Relaxed structures: K2BF6

The amount of O in K2BF6 was varied, by putting it in place of one F atom (site 4 of 4) in cells of 54, 36 and 9 atoms. In each cell the atoms and the lattice relaxed.

K2BF6 (Cm), relaxed in BEEF-vdW (VASP):
{"group": "Cm", "cell": {"a": 10.549, "b": 5.346, "c": 5.236, "beta": 90.09}, "sites": [["B", "2a", 0.11, 0.5, 0.4286], ["F", "2a", 0.0742, 0.5, 0.1691], ["F", "2a", 0.2424, 0.5, 0.4626], ["F", "4b", 0.0568, 0.2804, 0.5451], ["F", "4b", 0.2968, 0.1923, 0.9917], ["K", "2a", 0.0152, 0, 0.9972], ["K", "2a", 0.3069, 0, 0.5029]]}

K2BF6 (Cm), relaxed in r2SCAN+D4 (our DFT code):
{"group": "Cm", "cell": {"a": 9.812, "b": 5.24, "c": 5.018, "beta": 91.82}, "sites": [["B", "2a", 0.1155, 0.5, 0.5712], ["F", "2a", 0.0686, 0.5, 0.8299], ["F", "2a", 0.2569, 0.5, 0.5598], ["F", "4b", 0.0627, 0.2792, 0.4429], ["F", "4b", 0.2864, 0.189, 0.0128], ["K", "2a", 0.01, 0, 0.9898], ["K", "2a", 0.3066, 0, 0.504]]}

K2BF6 (Cm), relaxed in vdW-DF (SIESTA):
{"group": "Cm", "cell": {"a": 10.348, "b": 5.302, "c": 5.208, "beta": 90.68}, "sites": [["B", "2a", 0.1112, 0.5, 0.5688], ["F", "2a", 0.0712, 0.5, 0.8297], ["F", "2a", 0.2478, 0.5, 0.543], ["F", "4b", 0.0575, 0.2766, 0.4477], ["F", "4b", 0.2932, 0.1954, 0.0132], ["K", "2a", 0.0169, 0, 0.9981], ["K", "2a", 0.3073, 0, 0.5047]]}

O substituting for F (site 4 of 4) in K2BF6 (Cm), 16.7% O, relaxed in r2SCAN (our DFT code) (doubtful):
9
Lattice="0.3152 0.0296 -5.1258 -0.1383 -5.3557 0.0308 -4.8242 2.5241 0.0474" pbc="T T T"
K -4.547 -2.855 -4.978
O -2.265 0.602 -5.028
F -0.643 -2.606 -4.273
B -1.047 -2.694 -2.948
F -2.442 -2.692 -2.825
K -2.783 -0.003 -2.485
F -0.514 -3.867 -2.381
F -0.528 -1.568 -2.255
F -3.097 -0.827 0.007

O substituting for F (site 4 of 4) in K2BF6 (Cm), 16.7% O, relaxed in PBEsol (our DFT code):
9
Lattice="0.2983 0.0458 -5.1808 -0.1943 -5.3528 0.0441 -4.8604 2.473 0.0215" pbc="T T T"
O -2.345 0.571 -5.093
K -4.504 2.465 -5.093
F -0.695 -2.606 -4.308
B -1.082 -2.697 -2.974
F -2.479 -2.684 -2.835
K -2.808 0.009 -2.516
F -0.552 -3.882 -2.417
F -0.543 -1.575 -2.28
F -3.173 -0.857 -0.026

O substituting for F (site 4 of 4) in K2BF6 (Cm), 16.7% O, relaxed in BEEF-vdW (VASP):
9
Lattice="0.2352 0.0031 -5.2738 -0.1777 -5.4738 -0.0013 -5.0479 2.5498 -0.0271" pbc="T T T"
K -4.752 2.487 -5.281
O -2.514 0.553 -5.216
F -0.855 -2.677 -4.445
B -1.137 -2.771 -3.071
F -2.535 -2.779 -2.826
K -2.945 -0.028 -2.583
F -0.543 -3.962 -2.544
F -0.556 -1.625 -2.412
F -3.351 -0.86 -0.032

O substituting for F (site 4 of 4) in K2BF6 (Cm), 16.7% O, relaxed in r2SCAN+D4 (our DFT code):
9
Lattice="0.3124 0.0275 -5.0947 -0.1353 -5.3364 0.0286 -4.7942 2.5169 0.0473" pbc="T T T"
O -2.245 0.607 -5
K -4.512 -2.843 -4.95
F -0.636 -2.6 -4.254
B -1.044 -2.686 -2.93
F -2.439 -2.684 -2.81
K -2.77 -0.004 -2.473
F -0.511 -3.858 -2.361
F -0.527 -1.558 -2.239
F -3.064 -0.827 0.006

O substituting for F (site 4 of 4) in K2BF6 (Cm), 16.7% O, relaxed in HSE06 (our DFT code):
9
Lattice="0.3459 0.0425 -5.3115 -0.2443 -5.367 0.0396 -4.9282 2.4366 0.0647" pbc="T T T"
O -2.368 0.543 -5.263
F -0.582 -2.595 -4.263
F -2.484 -2.699 -2.971
B -1.089 -2.728 -2.979
K -2.86 0.002 -2.624
F -0.636 -3.939 -2.436
F -0.604 -1.653 -2.207
F -3.228 -0.87 -0.098
K -5.127 -2.942 0.102

O substituting for F (site 4 of 4) in K2BF6 (Cm), 16.7% O, relaxed in vdW-DF (SIESTA):
9
Lattice="0.2959 0.0225 -5.2622 -0.1839 -5.3902 0.0207 -4.9923 2.5035 0.0235" pbc="T T T"
O -2.418 0.632 -5.217
K -4.666 2.497 -5.199
F -0.7 -2.616 -4.367
B -1.104 -2.737 -3.007
F -2.532 -2.733 -2.872
K -2.92 -0.018 -2.608
F -0.555 -3.958 -2.463
F -0.565 -1.605 -2.276
F -3.209 -0.871 -0.054
